Relaxed structures: IrPt3

In IrPt3, every Pt atom was replaced by Cu, Pd or Au. Each began in the structure of IrPt3, and the atoms and the lattice relaxed within its symmetry.

IrPt3 (I4/mmm), relaxed in r2SCAN (our DFT code):
{"group": "I4/mmm", "cell": {"a": 3.927, "c": 7.782}, "sites": [["Ir", "2a", 0, 0, 0], ["Pt", "2b", 0, 0, 0.5], ["Pt", "4d", 0, 0.5, 0.25]]}

IrPt3 (I4/mmm), relaxed in PBEsol (our DFT code):
{"group": "I4/mmm", "cell": {"a": 3.904, "c": 7.756}, "sites": [["Ir", "2a", 0, 0, 0], ["Pt", "2b", 0, 0, 0.5], ["Pt", "4d", 0, 0.5, 0.25]]}

IrPt3 (I4/mmm), relaxed in SOGGA (VASP):
{"group": "I4/mmm", "cell": {"a": 3.887, "c": 7.727}, "sites": [["Ir", "2a", 0, 0, 0], ["Pt", "2b", 0, 0, 0.5], ["Pt", "4d", 0, 0.5, 0.25]]}

IrPt3 (I4/mmm), relaxed in r2SCAN+rVV10 (our DFT code):
{"group": "I4/mmm", "cell": {"a": 3.914, "c": 7.751}, "sites": [["Ir", "2a", 0, 0, 0], ["Pt", "2b", 0, 0, 0.5], ["Pt", "4d", 0, 0.5, 0.25]]}

IrCu3 (I4/mmm), relaxed in r2SCAN (our DFT code):
{"group": "I4/mmm", "cell": {"a": 3.686, "c": 7.229}, "sites": [["Cu", "2b", 0, 0, 0.5], ["Cu", "4d", 0, 0.5, 0.25], ["Ir", "2a", 0, 0, 0]]}

IrCu3 (I4/mmm), relaxed in SOGGA (VASP):
{"group": "I4/mmm", "cell": {"a": 3.663, "c": 7.178}, "sites": [["Cu", "2b", 0, 0, 0.5], ["Cu", "4d", 0, 0.5, 0.25], ["Ir", "2a", 0, 0, 0]]}

IrPd3 (I4/mmm), relaxed in SOGGA (VASP):
{"group": "I4/mmm", "cell": {"a": 3.86, "c": 7.605}, "sites": [["Ir", "2a", 0, 0, 0], ["Pd", "2b", 0, 0, 0.5], ["Pd", "4d", 0, 0.5, 0.25]]}

IrAu3 (I4/mmm), relaxed in PBEsol (our DFT code):
{"group": "I4/mmm", "cell": {"a": 4.092, "c": 7.754}, "sites": [["Au", "2b", 0, 0, 0.5], ["Au", "4d", 0, 0.5, 0.25], ["Ir", "2a", 0, 0, 0]]}

IrAu3 (I4/mmm), relaxed in SOGGA (VASP):
{"group": "I4/mmm", "cell": {"a": 4.068, "c": 7.731}, "sites": [["Au", "2b", 0, 0, 0.5], ["Au", "4d", 0, 0.5, 0.25], ["Ir", "2a", 0, 0, 0]]}

IrAu3 (I4/mmm), relaxed in r2SCAN+rVV10 (our DFT code):
{"group": "I4/mmm", "cell": {"a": 4.111, "c": 7.751}, "sites": [["Au", "2b", 0, 0, 0.5], ["Au", "4d", 0, 0.5, 0.25], ["Ir", "2a", 0, 0, 0]]}

IrAu3 (I4/mmm), held on the lattice of IrPt3, relaxed in r2SCAN (our DFT code):
{"group": "I4/mmm", "cell": {"a": 3.927, "c": 7.781}, "sites": [["Au", "2b", 0, 0, 0.5], ["Au", "4d", 0, 0.5, 0.25], ["Ir", "2a", 0, 0, 0]]}

IrAu3 (I4/mmm), held on the lattice of IrPt3, relaxed in PBEsol (our DFT code):
{"group": "I4/mmm", "cell": {"a": 3.904, "c": 7.757}, "sites": [["Au", "2b", 0, 0, 0.5], ["Au", "4d", 0, 0.5, 0.25], ["Ir", "2a", 0, 0, 0]]}

IrAu3 (I4/mmm), held on the lattice of IrPt3, relaxed in SOGGA (VASP):
{"group": "I4/mmm", "cell": {"a": 3.887, "c": 7.727}, "sites": [["Au", "2b", 0, 0, 0.5], ["Au", "4d", 0, 0.5, 0.25], ["Ir", "2a", 0, 0, 0]]}
